Relaxed structures: TaW3

In TaW3, every Ta atom was replaced by Ti, Nb or Mo. Each began in the structure of TaW3, and the atoms and the lattice relaxed within its symmetry.

TaW3 (P4/mmm), relaxed in r2SCAN (our DFT code):
{"group": "P4/mmm", "cell": {"a": 3.195, "c": 6.405}, "sites": [["Ta", "1a", 0, 0, 0], ["W", "1b", 0, 0, 0.5], ["W", "2h", 0.5, 0.5, 0.2553]]}

TaW3 (P4/mmm), relaxed in SOGGA (VASP):
{"group": "P4/mmm", "cell": {"a": 3.173, "c": 6.37}, "sites": [["Ta", "1a", 0, 0, 0], ["W", "1b", 0, 0, 0.5], ["W", "2h", 0.5, 0.5, 0.2547]]}

TaW3 (P4/mmm), relaxed in r2SCAN+rVV10 (VASP):
{"group": "P4/mmm", "cell": {"a": 3.193, "c": 6.401}, "sites": [["Ta", "1a", 0, 0, 0], ["W", "1b", 0, 0, 0.5], ["W", "2h", 0.5, 0.5, 0.2552]]}

TaW3 (P4/mmm), relaxed in HSE06 (our DFT code):
{"group": "P4/mmm", "cell": {"a": 3.189, "c": 6.401}, "sites": [["Ta", "1a", 0, 0, 0], ["W", "1b", 0, 0, 0.5], ["W", "2h", 0.5, 0.5, 0.2559]]}

TaW3 (P4/mmm), relaxed in HISS (our DFT code):
{"group": "P4/mmm", "cell": {"a": 3.18, "c": 6.399}, "sites": [["Ta", "1a", 0, 0, 0], ["W", "1b", 0, 0, 0.5], ["W", "2h", 0.5, 0.5, 0.2564]]}

TaW3 (P4/mmm), relaxed in AM05 (SIESTA):
{"group": "P4/mmm", "cell": {"a": 3.179, "c": 6.382}, "sites": [["Ta", "1a", 0, 0, 0], ["W", "1b", 0, 0, 0.5], ["W", "2h", 0.5, 0.5, 0.2544]]}

TiW3 (P4/mmm), relaxed in r2SCAN (our DFT code):
{"group": "P4/mmm", "cell": {"a": 3.15, "c": 6.383}, "sites": [["Ti", "1a", 0, 0, 0], ["W", "1b", 0, 0, 0.5], ["W", "2h", 0.5, 0.5, 0.2544]]}

TiW3 (P4/mmm), relaxed in SOGGA (VASP):
{"group": "P4/mmm", "cell": {"a": 3.129, "c": 6.322}, "sites": [["Ti", "1a", 0, 0, 0], ["W", "1b", 0, 0, 0.5], ["W", "2h", 0.5, 0.5, 0.2525]]}

TiW3 (P4/mmm), relaxed in r2SCAN+rVV10 (VASP):
{"group": "P4/mmm", "cell": {"a": 3.148, "c": 6.38}, "sites": [["Ti", "1a", 0, 0, 0], ["W", "1b", 0, 0, 0.5], ["W", "2h", 0.5, 0.5, 0.2541]]}

TiW3 (P4/mmm), relaxed in HSE06 (our DFT code):
{"group": "P4/mmm", "cell": {"a": 3.138, "c": 6.4}, "sites": [["Ti", "1a", 0, 0, 0], ["W", "1b", 0, 0, 0.5], ["W", "2h", 0.5, 0.5, 0.2551]]}

TiW3 (P4/mmm), relaxed in HISS (our DFT code):
{"group": "P4/mmm", "cell": {"a": 3.133, "c": 6.402}, "sites": [["Ti", "1a", 0, 0, 0], ["W", "1b", 0, 0, 0.5], ["W", "2h", 0.5, 0.5, 0.2564]]}

TiW3 (P4/mmm), relaxed in AM05 (SIESTA):
{"group": "P4/mmm", "cell": {"a": 3.139, "c": 6.343}, "sites": [["Ti", "1a", 0, 0, 0], ["W", "1b", 0, 0, 0.5], ["W", "2h", 0.5, 0.5, 0.2529]]}

NbW3 (P4/mmm), relaxed in r2SCAN (our DFT code):
{"group": "P4/mmm", "cell": {"a": 3.193, "c": 6.417}, "sites": [["Nb", "1a", 0, 0, 0], ["W", "1b", 0, 0, 0.5], ["W", "2h", 0.5, 0.5, 0.255]]}

NbW3 (P4/mmm), relaxed in PBEsol (our DFT code):
{"group": "P4/mmm", "cell": {"a": 3.176, "c": 6.376}, "sites": [["Nb", "1a", 0, 0, 0], ["W", "1b", 0, 0, 0.5], ["W", "2h", 0.5, 0.5, 0.2542]]}

NbW3 (P4/mmm), relaxed in SOGGA (VASP):
{"group": "P4/mmm", "cell": {"a": 3.17, "c": 6.366}, "sites": [["Nb", "1a", 0, 0, 0], ["W", "1b", 0, 0, 0.5], ["W", "2h", 0.5, 0.5, 0.254]]}

NbW3 (P4/mmm), relaxed in r2SCAN+rVV10 (VASP):
{"group": "P4/mmm", "cell": {"a": 3.19, "c": 6.41}, "sites": [["Nb", "1a", 0, 0, 0], ["W", "1b", 0, 0, 0.5], ["W", "2h", 0.5, 0.5, 0.2547]]}

NbW3 (P4/mmm), relaxed in HSE06 (our DFT code):
{"group": "P4/mmm", "cell": {"a": 3.187, "c": 6.389}, "sites": [["Nb", "1a", 0, 0, 0], ["W", "1b", 0, 0, 0.5], ["W", "2h", 0.5, 0.5, 0.2549]]}

NbW3 (P4/mmm), relaxed in HISS (our DFT code):
{"group": "P4/mmm", "cell": {"a": 3.181, "c": 6.387}, "sites": [["Nb", "1a", 0, 0, 0], ["W", "1b", 0, 0, 0.5], ["W", "2h", 0.5, 0.5, 0.2554]]}

NbW3 (P4/mmm), relaxed in AM05 (SIESTA):
{"group": "P4/mmm", "cell": {"a": 3.178, "c": 6.382}, "sites": [["Nb", "1a", 0, 0, 0], ["W", "1b", 0, 0, 0.5], ["W", "2h", 0.5, 0.5, 0.254]]}

MoW3 (P4/mmm), relaxed in r2SCAN (our DFT code):
{"group": "P4/mmm", "cell": {"a": 3.162, "c": 6.336}, "sites": [["Mo", "1a", 0, 0, 0], ["W", "1b", 0, 0, 0.5], ["W", "2h", 0.5, 0.5, 0.2492]]}

MoW3 (P4/mmm), relaxed in PBEsol (our DFT code):
{"group": "P4/mmm", "cell": {"a": 3.147, "c": 6.3}, "sites": [["Mo", "1a", 0, 0, 0], ["W", "1b", 0, 0, 0.5], ["W", "2h", 0.5, 0.5, 0.2491]]}

MoW3 (P4/mmm), relaxed in SOGGA (VASP):
{"group": "P4/mmm", "cell": {"a": 3.143, "c": 6.292}, "sites": [["Mo", "1a", 0, 0, 0], ["W", "1b", 0, 0, 0.5], ["W", "2h", 0.5, 0.5, 0.2489]]}

MoW3 (P4/mmm), relaxed in r2SCAN+rVV10 (VASP):
{"group": "P4/mmm", "cell": {"a": 3.161, "c": 6.334}, "sites": [["Mo", "1a", 0, 0, 0], ["W", "1b", 0, 0, 0.5], ["W", "2h", 0.5, 0.5, 0.2492]]}

MoW3 (P4/mmm), relaxed in HSE06 (our DFT code):
{"group": "P4/mmm", "cell": {"a": 3.155, "c": 6.311}, "sites": [["Mo", "1a", 0, 0, 0], ["W", "1b", 0, 0, 0.5], ["W", "2h", 0.5, 0.5, 0.2486]]}

MoW3 (P4/mmm), relaxed in HISS (our DFT code):
{"group": "P4/mmm", "cell": {"a": 3.149, "c": 6.301}, "sites": [["Mo", "1a", 0, 0, 0], ["W", "1b", 0, 0, 0.5], ["W", "2h", 0.5, 0.5, 0.2485]]}

MoW3 (P4/mmm), relaxed in AM05 (SIESTA):
{"group": "P4/mmm", "cell": {"a": 3.15, "c": 6.306}, "sites": [["Mo", "1a", 0, 0, 0], ["W", "1b", 0, 0, 0.5], ["W", "2h", 0.5, 0.5, 0.249]]}
